Relaxed structures: BiSbTe3

In BiSbTe3, every Te atom was replaced by S or Se. Each began in the structure of BiSbTe3, and the atoms and the lattice relaxed within its symmetry.

BiSbTe3 (Cc), unstable to distortion according to a learned potential, relaxed in PBE (VASP):
{"group": "Cc", "cell": {"a": 11.662, "b": 8.193, "c": 7.839, "beta": 107.55}, "sites": [["Bi", "4a", 0.1735, 0.3571, 0.7025], ["Sb", "4a", 0.3237, 0.1422, 0.2825], ["Te", "4a", 0.154, 0.0384, 0.9514], ["Te", "4a", 0.3512, 0.4535, 0.0554], ["Te", "4a", 0.4977, 0.1052, 0.7581]]}

BiSbS3 (Cc), relaxed in PBE (VASP):
{"group": "Cc", "cell": {"a": 10.433, "b": 8.298, "c": 6.982, "beta": 103.9}, "sites": [["Bi", "4a", 0.1742, 0.3798, 0.7071], ["S", "4a", 0.1766, 0.0428, 0.9564], ["S", "4a", 0.3284, 0.4528, 0.0466], ["S", "4a", 0.4942, 0.0995, 0.7516], ["Sb", "4a", 0.3265, 0.1111, 0.2883]]}
